Triclinic FeCrF5 from first principles

The starting structure is that of MnCrF5 (C2/c), with Mn replaced by Fe.

VASP relaxed the atoms and the lattice in PBE+U, with PBE PAW potentials (F, Cr_pv, Fe_pv), a 520 eV cutoff, Gaussian smearing of 0.05 eV, U = 3.7 eV on Cr d, U = 5.3 eV on Fe d and 5×3×2 k-points along the computed cell's own vectors. r2SCAN was run once at that geometry, with no U, from the same starting spins. Its potential for Cr has the 3p shell in the core. The spins are collinear and spin–orbit coupling is left out, so no moment has an orbital part. An atom's moment is the part within a sphere round it, so the atoms' moments needn't add up to the cell's. In a test, such moments on V to Ni lay typically 0.2 to 0.4 μB from measured ordered moments. In a test, a search of spin orders like the one below ended with antiparallel spins for three in four known antiferromagnets, and with parallel ones for seven in eight ferromagnets.

Computing times, on virtual CPUs of a shared Intel Xeon server
Method | k-points | Work | Runs | Total CPU time
PBE+U (VASP) | 5×3×2 | 1 cell of 28 atoms, relaxed | 8 | 8.6 h
r2SCAN (VASP) | 5×3×2 | 1 cell of 28 atoms, fixed geometry | 1 | 2.1 h
A total includes any relaxation, mostly from another method's geometry, and further runs for band edges, spin states, other properties or references, whose cells and meshes can differ.

The relaxed crystal lies within 0.1 Å of the higher symmetry C2/c. In a test of crystals so near a higher symmetry, about one in twenty had stopped over 1 meV per atom short of its minimum. The PBE+U formation energy is against the pure elements, each relaxed by the same method but with no U on Cr or Fe. It includes the fitted corrections of Wang et al. (2021) that the Materials Project uses: −0.462 eV for each F, −1.999 eV for each Cr and −2.256 eV for each Fe. In a test on known compounds, such values lay typically 0.05 eV per atom from measured enthalpies, and over 0.18 in one case of ten. It doesn't show whether the crystal is stable against other compounds.

The crystal is triclinic (P-1). Its 28-atom cell in fractional coordinates:
a, b, c = 5.398, 7.577, 10.634 Å; α, β, γ = 100.44°, 102.79°, 110.41°
F 0.8834 0.6275 0.6131
F 0.6385 0.8723 0.8649
F 0.6166 0.3725 0.8869
F 0.8615 0.1277 0.6351
F 0.0276 0.2499 0.9726
F 0.4724 0.7501 0.5274
F 0.1667 0.9792 0.8559
F 0.1327 0.5195 0.8445
F 0.3333 0.0208 0.6441
F 0.3673 0.4805 0.6555
F 0.3834 0.6275 0.1131
F 0.1385 0.8723 0.3649
F 0.1166 0.3725 0.3869
F 0.3615 0.1277 0.1351
F 0.5276 0.2499 0.4726
F 0.9724 0.7501 0.0274
F 0.6667 0.9792 0.3559
F 0.6327 0.5195 0.3445
F 0.8333 0.0208 0.1441
F 0.8673 0.4805 0.1555
Cr 0 0 0
Cr 0 0.5 0
Cr 0.5 0 0.5
Cr 0.5 0.5 0.5
Fe 0.2498 0.2508 0.7503
Fe 0.2502 0.7492 0.7497
Fe 0.7498 0.2508 0.2503
Fe 0.7502 0.7492 0.2497

Spin moments in μB, in the same order of atoms:
PBE+U: −0.02 −0.02 0.02 0.02 0.00 0.00 −0.01 −0.01 0.01 0.01 0.02 0.02 −0.02 −0.02 0.00 0.00 0.01 0.01 −0.01 −0.01 2.88 −2.89 −2.88 2.89 3.79 −3.79 −3.79 3.79
r2SCAN: 0.03 0.03 −0.03 −0.03 0.00 0.00 0.01 0.02 −0.01 −0.02 −0.03 −0.03 0.03 0.03 0.00 0.00 −0.01 −0.02 0.01 0.02 −2.84 2.84 2.84 −2.84 −3.72 3.72 3.72 −3.72

Property | Method and value
Net spin moment of the 28-atom cell | PBE+U gives 0.00 μB, r2SCAN gives 0.01 μB
Formation energy | PBE+U gives −2.832 eV/atom
Volume | PBE+U gives 13.62 Å³ per atom

In PBE+U the state given has antiparallel spins that cancel, and a gap at the computed k-points. Its spins started with sizes of 4 μB on Cr and 5 μB on Fe. The cell was doubled to hold this order. The crystal was first relaxed from a start with parallel spins, and two other patterns of signs were then tried at that geometry. The lower lay 3 meV per atom of Cr or Fe below the first state, so it was relaxed in its turn and is the one given. The first had parallel spins, with a net moment of 28.00 μB for this cell. So small a difference leaves the true order open. The relaxation kept the symmetry of the atoms and their starting spins. Any distortions of under 0.02 Å were then averaged out. The crystal started in the space group C2/c and ended in P-1. That change may belong to this one state at 0 K, and need not be seen in a sample.